Relaxed structures: LiScO2

One point defect at a time was put into LiScO2: O vacancy; Sc vacancy. The perfect cell has 32 atoms. Its lattice was held, and the atoms relaxed.

A neutral O vacancy in LiScO2 (I41/amd), 32-atom cell, relaxed in PBEsol (VASP):
31
Lattice="-4.1761 4.1761 0 -4.1761 -4.1761 0 0 4.1761 9.2142" pbc="T T T"
Sc -4.176 0 0.045
Sc -4.176 4.176 0.017
O -4.176 -2.092 0.214
O -4.176 2.092 0.214
O -4.176 0 2.167
O -4.176 4.176 2.155
Sc -4.176 -2.09 2.314
Li -6.267 0 2.32
Li -2.085 0 2.32
Sc -4.176 2.09 2.314
O -6.264 2.088 2.514
O -2.088 2.088 2.514
O -4.176 -2.068 4.432
O -4.176 2.068 4.432
Li -4.176 0 4.503
Li -4.176 4.176 4.515
Sc -6.264 2.088 4.616
Sc -2.088 2.088 4.616
O -6.249 4.176 4.804
O -2.103 4.176 4.804
O -6.264 2.088 6.735
O -2.088 2.088 6.735
Li -4.176 2.025 6.877
Sc -6.278 4.176 6.902
Sc -2.074 4.176 6.902
Li -4.176 6.327 6.877
O -4.176 0 7.137
O -6.249 4.176 9.021
O -2.104 4.176 9.021
Li -6.264 2.088 9.146
Li -2.088 2.088 9.146

A neutral Sc vacancy in LiScO2 (I41/amd), 32-atom cell, spin-polarized, relaxed in PBEsol (VASP):
{"group": "I-42m", "cell": {"a": 5.906, "c": 18.428}, "sites": [["Li", "4c", 0, 0.5, 0], ["Li", "4e", 0, 0, 0.2464], ["Li", "8i", 0.2435, 0.2435, 0.8904], ["O", "4e", 0, 0, 0.127], ["O", "4e", 0, 0, 0.3866], ["O", "8h", 0, 0.5, 0.1326], ["O", "8i", 0.2428, 0.2428, 0.5072], ["O", "8i", 0.2482, 0.2482, 0.7371], ["Sc", "2b", 0, 0, 0.5], ["Sc", "4d", 0, 0.5, 0.25], ["Sc", "8i", 0.2447, 0.2447, 0.1219]]}
